Ba3LaTa4Ir4 (I4mm)

Ba3LaTa4Ir4 was built from SrTaIr (P4/nmm) by replacing 75% of the Sr by Ba in an ordered pattern, then replacing Sr by La.

The geometry is from r2SCAN (VASP, 520 eV cutoff) under symmetry constraints. Values from PBEsol (Quantum ESPRESSO), the machine-learned potential PET-MAD-S 1.6 and SG4 (VASP) follow a separate relaxation.

Computing times, on virtual CPUs of a shared Intel Xeon server
Method | k-points | One run
r2SCAN (VASP) | 6×6×6 | not given
r2SCAN (GPAW) | 6×6×6 | 23 min on 8 CPUs
PBEsol (Quantum ESPRESSO) | 6×6×6 | not given
SG4 (VASP) | 6×6×6 | not given
PET-MAD-S 1.6 | n/a | under 1 s on 1 CPU
One run is the wall time to compute the 12-atom cell from scratch, at fixed geometry with those k-points, plus any analysis of its bands, orbitals and charges, which differs between methods.

SG4 is a GGA for solids, built on the semiclassical atom's expansion to fourth order. The density of states is a broadened average over interpolated bands, and can be 20% or more from the value at the Fermi level itself.

The crystal is tetragonal (I4mm). Its primitive cell in POSCAR format:
Ba3LaTa4Ir4
1.0
-4.5548 4.5548 0
-4.5548 -4.5548 0
4.5548 0 7.6136
Ba La Ta Ir
3 1 4 4
Direct
0.9311 0.9311 0.3623
0.4311 0.4311 0.3623
0.5658 0.0658 0.6317
0.0857 0.5857 0.6715
0.9972 0.9991 0.9963
0.4991 0.4972 0.9963
0.9972 0.4972 0.9963
0.4991 0.9991 0.9963
0.1687 0.1687 0.8374
0.6687 0.6687 0.8374
0.3251 0.8251 0.1503
0.8311 0.3311 0.1621

Property | Method and value
Formation energy (eV/atom) | r2SCAN gives −0.407, PBEsol gives −0.265, PET-MAD-S 1.6 gives −0.408, SG4 gives −0.240
Volume per atom (Å³) | r2SCAN gives 26.33, PBEsol gives 24.99, PET-MAD-S 1.6 gives 27.00, SG4 gives 24.95
Bulk modulus (GPa) | PET-MAD-S 1.6 gives 42
Density of states within 0.4 eV of E_F (states/eV per atom) | r2SCAN gives 0.88, PBEsol gives 0.90, SG4 gives 0.91

It has no band gap in r2SCAN.

At 0 K, PET-MAD-S 1.6 finds no imaginary vibration in a supercell of 48 atoms.